Crystal record: Co2GaAl2 (P3m1)

This crystal was modelled from Ni2GaAl2 (P3m1; itself made from Al3Ni2 by substitution) by replacing Ni by Co.

How was it computed?
PBEsol: plane-wave DFT (VASP), gave the structure
MACE-MPA-0: machine-learned potential, relaxed for itself

Computing times, on virtual CPUs of a shared server
Method | k-points | One run
PBEsol (VASP) | 10×10×7 | 60 s on 1 CPU
r2SCAN (VASP) | 10×10×7 | 8.5 min on 1 CPU
MACE-MPA-0 | n/a | under 1 s on 1 CPU
One run is the wall time to compute the 5-atom cell from scratch, at fixed geometry with those k-points, plus any analysis of its bands, orbitals and charges, which differs between methods.

The density of states is a broadened average over interpolated bands, and can be 20% or more from the value at the Fermi level itself. The properties listed below are for a state with no moment on Co.

Where are the atoms?
The crystal is trigonal (P3m1). Its primitive cell in extended XYZ format, in Å:
5
Lattice="3.9823 0 0 -1.9912 3.4488 0 0 0 4.8221" pbc="T T T"
Al 0 2.299 0.006
Al 1.991 1.15 3.1
Co 1.991 1.15 0.672
Co 0 0 4.14
Ga 0 0 1.726

What does the calculation predict?
Formation energy (eV/atom): PBEsol gives −0.418, MACE-MPA-0 gives −0.396
Volume per atom (Å³): PBEsol gives 13.25, MACE-MPA-0 gives 13.73
Bulk modulus (GPa): MACE-MPA-0 gives 131
Density of states at E_F (states/eV per atom): PBEsol gives 0.80

It has no band gap in PBEsol, and the states at the Fermi level are mainly Co d.

What is known of its stability?
At 0 K, MACE-MPA-0 finds no imaginary vibration in a supercell of 40 atoms.